Relaxed structures: Ta4CrW3N4

Biaxial strain was applied to Ta4CrW3N4 in the (001) plane. Positive strain is tensile. The atoms and the rest of the lattice relaxed, so that the only stress is the imposed one.

Ta4CrW3N4 (I4mm), relaxed in HISS:
{"group": "I4mm", "cell": {"a": 4.304, "c": 15.404}, "sites": [["Cr", "2a", 0, 0, 0.2005], ["N", "2a", 0, 0, 0.0625], ["N", "2a", 0, 0, 0.5615], ["N", "4b", 0, 0.5, 0.4382], ["Ta", "2a", 0, 0, 0.4165], ["Ta", "2a", 0, 0, 0.9169], ["Ta", "4b", 0, 0.5, 0.086], ["W", "2a", 0, 0, 0.7009], ["W", "4b", 0, 0.5, 0.2963]]}

Ta4CrW3N4 (I4mm), -1.5% biaxial strain in the (001) plane, relaxed in r2SCAN:
{"group": "I4mm", "cell": {"a": 4.264, "c": 15.691}, "sites": [["Cr", "2a", 0, 0, 0.6986], ["N", "2a", 0, 0, 0.0609], ["N", "2a", 0, 0, 0.5634], ["N", "4b", 0, 0.5, 0.4391], ["Ta", "2a", 0, 0, 0.4165], ["Ta", "2a", 0, 0, 0.9162], ["Ta", "4b", 0, 0.5, 0.086], ["W", "2a", 0, 0, 0.2], ["W", "4b", 0, 0.5, 0.2972]]}

Ta4CrW3N4 (I4mm), -1.5% biaxial strain in the (001) plane, relaxed in PBEsol:
{"group": "I4mm", "cell": {"a": 4.255, "c": 15.511}, "sites": [["Cr", "2a", 0, 0, 0.1988], ["N", "2a", 0, 0, 0.0651], ["N", "2a", 0, 0, 0.5614], ["N", "4b", 0, 0.5, 0.4382], ["Ta", "2a", 0, 0, 0.4177], ["Ta", "2a", 0, 0, 0.9184], ["Ta", "4b", 0, 0.5, 0.0842], ["W", "2a", 0, 0, 0.7], ["W", "4b", 0, 0.5, 0.2969]]}

Ta4CrW3N4 (I4mm), -1.5% biaxial strain in the (001) plane, relaxed in HSE06:
{"group": "I4mm", "cell": {"a": 4.255, "c": 15.604}, "sites": [["Cr", "2a", 0, 0, 0.6993], ["N", "2a", 0, 0, 0.0613], ["N", "2a", 0, 0, 0.5629], ["N", "4b", 0, 0.5, 0.4385], ["Ta", "2a", 0, 0, 0.4169], ["Ta", "2a", 0, 0, 0.9167], ["Ta", "4b", 0, 0.5, 0.086], ["W", "2a", 0, 0, 0.2002], ["W", "4b", 0, 0.5, 0.2969]]}

Ta4CrW3N4 (I4mm), -1.5% biaxial strain in the (001) plane, relaxed in HISS:
{"group": "I4mm", "cell": {"a": 4.239, "c": 15.577}, "sites": [["Cr", "2a", 0, 0, 0.1997], ["N", "2a", 0, 0, 0.0619], ["N", "2a", 0, 0, 0.5611], ["N", "4b", 0, 0.5, 0.4387], ["Ta", "2a", 0, 0, 0.4166], ["Ta", "2a", 0, 0, 0.9165], ["Ta", "4b", 0, 0.5, 0.0865], ["W", "2a", 0, 0, 0.7003], ["W", "4b", 0, 0.5, 0.2968]]}

Ta4CrW3N4 (I4mm), +1.5% biaxial strain in the (001) plane, relaxed in r2SCAN:
{"group": "I4mm", "cell": {"a": 4.393, "c": 15.317}, "sites": [["Cr", "2a", 0, 0, 0.2007], ["N", "2a", 0, 0, 0.065], ["N", "2a", 0, 0, 0.5615], ["N", "4b", 0, 0.5, 0.438], ["Ta", "2a", 0, 0, 0.416], ["Ta", "2a", 0, 0, 0.9172], ["Ta", "4b", 0, 0.5, 0.0851], ["W", "2a", 0, 0, 0.7012], ["W", "4b", 0, 0.5, 0.2961]]}

Ta4CrW3N4 (I4mm), +1.5% biaxial strain in the (001) plane, relaxed in PBEsol:
{"group": "I4mm", "cell": {"a": 4.384, "c": 15.188}, "sites": [["Cr", "2a", 0, 0, 0.7004], ["N", "2a", 0, 0, 0.062], ["N", "2a", 0, 0, 0.5665], ["N", "4b", 0, 0.5, 0.4373], ["Ta", "2a", 0, 0, 0.419], ["Ta", "2a", 0, 0, 0.9171], ["Ta", "4b", 0, 0.5, 0.0836], ["W", "2a", 0, 0, 0.2012], ["W", "4b", 0, 0.5, 0.296]]}

Ta4CrW3N4 (I4mm), +1.5% biaxial strain in the (001) plane, relaxed in HSE06:
{"group": "I4mm", "cell": {"a": 4.384, "c": 15.262}, "sites": [["Cr", "2a", 0, 0, 0.2012], ["N", "2a", 0, 0, 0.0643], ["N", "2a", 0, 0, 0.562], ["N", "4b", 0, 0.5, 0.4375], ["Ta", "2a", 0, 0, 0.4166], ["Ta", "2a", 0, 0, 0.9178], ["Ta", "4b", 0, 0.5, 0.085], ["W", "2a", 0, 0, 0.7013], ["W", "4b", 0, 0.5, 0.2959]]}

Ta4CrW3N4 (I4mm), +1.5% biaxial strain in the (001) plane, relaxed in HISS:
{"group": "I4mm", "cell": {"a": 4.369, "c": 15.248}, "sites": [["Cr", "2a", 0, 0, 0.7012], ["N", "2a", 0, 0, 0.0618], ["N", "2a", 0, 0, 0.563], ["N", "4b", 0, 0.5, 0.4379], ["Ta", "2a", 0, 0, 0.4173], ["Ta", "2a", 0, 0, 0.9165], ["Ta", "4b", 0, 0.5, 0.0856], ["W", "2a", 0, 0, 0.2014], ["W", "4b", 0, 0.5, 0.2959]]}

Ta4CrW3N4 (I4mm), +3% biaxial strain in the (001) plane, relaxed in r2SCAN:
{"group": "I4mm", "cell": {"a": 4.458, "c": 15.178}, "sites": [["Cr", "2a", 0, 0, 0.2013], ["N", "2a", 0, 0, 0.0655], ["N", "2a", 0, 0, 0.5617], ["N", "4b", 0, 0.5, 0.4377], ["Ta", "2a", 0, 0, 0.4158], ["Ta", "2a", 0, 0, 0.9175], ["Ta", "4b", 0, 0.5, 0.0848], ["W", "2a", 0, 0, 0.7017], ["W", "4b", 0, 0.5, 0.2958]]}

Ta4CrW3N4 (I4mm), +3% biaxial strain in the (001) plane, relaxed in PBEsol:
{"group": "I4mm", "cell": {"a": 4.449, "c": 15.06}, "sites": [["Cr", "2a", 0, 0, 0.7009], ["N", "2a", 0, 0, 0.0622], ["N", "2a", 0, 0, 0.5669], ["N", "4b", 0, 0.5, 0.4371], ["Ta", "2a", 0, 0, 0.4192], ["Ta", "2a", 0, 0, 0.9168], ["Ta", "4b", 0, 0.5, 0.0833], ["W", "2a", 0, 0, 0.2017], ["W", "4b", 0, 0.5, 0.2958]]}

Ta4CrW3N4 (I4mm), +3% biaxial strain in the (001) plane, relaxed in HSE06:
{"group": "I4mm", "cell": {"a": 4.449, "c": 15.13}, "sites": [["Cr", "2a", 0, 0, 0.2016], ["N", "2a", 0, 0, 0.0648], ["N", "2a", 0, 0, 0.5621], ["N", "4b", 0, 0.5, 0.4373], ["Ta", "2a", 0, 0, 0.4165], ["Ta", "2a", 0, 0, 0.9181], ["Ta", "4b", 0, 0.5, 0.0847], ["W", "2a", 0, 0, 0.7018], ["W", "4b", 0, 0.5, 0.2956]]}

Ta4CrW3N4 (I4mm), +3% biaxial strain in the (001) plane, relaxed in HISS:
{"group": "I4mm", "cell": {"a": 4.433, "c": 15.12}, "sites": [["Cr", "2a", 0, 0, 0.2015], ["N", "2a", 0, 0, 0.0633], ["N", "2a", 0, 0, 0.562], ["N", "4b", 0, 0.5, 0.4377], ["Ta", "2a", 0, 0, 0.4163], ["Ta", "2a", 0, 0, 0.9175], ["Ta", "4b", 0, 0.5, 0.0853], ["W", "2a", 0, 0, 0.7019], ["W", "4b", 0, 0.5, 0.2957]]}

Ta4CrW3N4 (I4mm), +3% biaxial strain in the (001) plane, other dimensions held, relaxed in r2SCAN:
{"group": "I4mm", "cell": {"a": 4.458, "c": 15.486}, "sites": [["Cr", "2a", 0, 0, 0.2008], ["N", "2a", 0, 0, 0.0652], ["N", "2a", 0, 0, 0.562], ["N", "4b", 0, 0.5, 0.4376], ["Ta", "2a", 0, 0, 0.4158], ["Ta", "2a", 0, 0, 0.917], ["Ta", "4b", 0, 0.5, 0.0851], ["W", "2a", 0, 0, 0.7015], ["W", "4b", 0, 0.5, 0.2961]]}

Ta4CrW3N4 (I4mm), +3% biaxial strain in the (001) plane, other dimensions held, relaxed in PBEsol:
{"group": "I4mm", "cell": {"a": 4.449, "c": 15.333}, "sites": [["Cr", "2a", 0, 0, 0.7004], ["N", "2a", 0, 0, 0.0625], ["N", "2a", 0, 0, 0.5667], ["N", "4b", 0, 0.5, 0.4369], ["Ta", "2a", 0, 0, 0.4189], ["Ta", "2a", 0, 0, 0.9171], ["Ta", "4b", 0, 0.5, 0.0835], ["W", "2a", 0, 0, 0.2015], ["W", "4b", 0, 0.5, 0.2961]]}

Ta4CrW3N4 (I4mm), +3% biaxial strain in the (001) plane, other dimensions held, relaxed in HSE06:
{"group": "I4mm", "cell": {"a": 4.449, "c": 15.413}, "sites": [["Cr", "2a", 0, 0, 0.2013], ["N", "2a", 0, 0, 0.0643], ["N", "2a", 0, 0, 0.5624], ["N", "4b", 0, 0.5, 0.4372], ["Ta", "2a", 0, 0, 0.4164], ["Ta", "2a", 0, 0, 0.9176], ["Ta", "4b", 0, 0.5, 0.0851], ["W", "2a", 0, 0, 0.7016], ["W", "4b", 0, 0.5, 0.2959]]}

Ta4CrW3N4 (I4mm), +3% biaxial strain in the (001) plane, other dimensions held, relaxed in HISS:
{"group": "I4mm", "cell": {"a": 4.433, "c": 15.405}, "sites": [["Cr", "2a", 0, 0, 0.2013], ["N", "2a", 0, 0, 0.063], ["N", "2a", 0, 0, 0.5623], ["N", "4b", 0, 0.5, 0.4375], ["Ta", "2a", 0, 0, 0.4163], ["Ta", "2a", 0, 0, 0.9171], ["Ta", "4b", 0, 0.5, 0.0857], ["W", "2a", 0, 0, 0.7017], ["W", "4b", 0, 0.5, 0.2959]]}
